Relaxed structures: AuCu

The outermost plane of Au on both faces of a (110) film of AuCu was replaced by Ti, Zn or Ga. The film has 10 atoms in its cell. They relaxed, at the in-plane lattice that an earlier step gave it.

A (110) film of AuCu, about 10 Å thick, relaxed in PBE (GPAW) (doubtful):
10
Lattice="3.7398 0 0 0 4.0058 0 0 0 21.0828" pbc="T T F"
Au 0 2.003 6.456
Cu 1.87 0 6.588
Au 0 0 8.517
Cu 1.87 2.003 8.473
Cu 1.87 0 10.541
Au 0 2.003 10.541
Au 0 0 12.566
Cu 1.87 2.003 12.609
Cu 1.87 0 14.495
Au 0 2.003 14.627

A (110) film of AuCu, about 10 Å thick, with Ti for the outermost Au, spin-polarized, relaxed in PBE (GPAW) (doubtful):
10
Lattice="3.7398 0 0 0 4.0058 0 0 0 21.0658" pbc="T T F"
Ti 0 2.003 6.499
Cu 1.87 0 6.639
Cu 1.87 2.003 8.441
Au 0 0 8.474
Cu 1.87 0 10.533
Au 0 2.003 10.533
Au 0 0 12.591
Cu 1.87 2.003 12.625
Cu 1.87 0 14.427
Ti 0 2.003 14.567

A (110) film of AuCu, about 10 Å thick, with Zn for the outermost Au, relaxed in PBE (GPAW):
10
Lattice="3.7398 0 0 0 4.0058 0 0 0 21.0658" pbc="T T F"
Zn 0 2.003 6.624
Cu 1.87 0 6.652
Au 0 0 8.488
Cu 1.87 2.003 8.476
Cu 1.87 0 10.533
Au 0 2.003 10.533
Au 0 0 12.578
Cu 1.87 2.003 12.59
Cu 1.87 0 14.414
Zn 0 2.003 14.442

A (110) film of AuCu, about 10 Å thick, with Ga for the outermost Au, relaxed in PBE (GPAW):
10
Lattice="3.7398 0 0 0 4.0058 0 0 0 21.0658" pbc="T T F"
Ga 0 2.003 6.52
Cu 1.87 0 6.609
Au 0 0 8.494
Cu 1.87 2.003 8.497
Cu 1.87 0 10.533
Au 0 2.003 10.533
Au 0 0 12.572
Cu 1.87 2.003 12.569
Cu 1.87 0 14.457
Ga 0 2.003 14.546
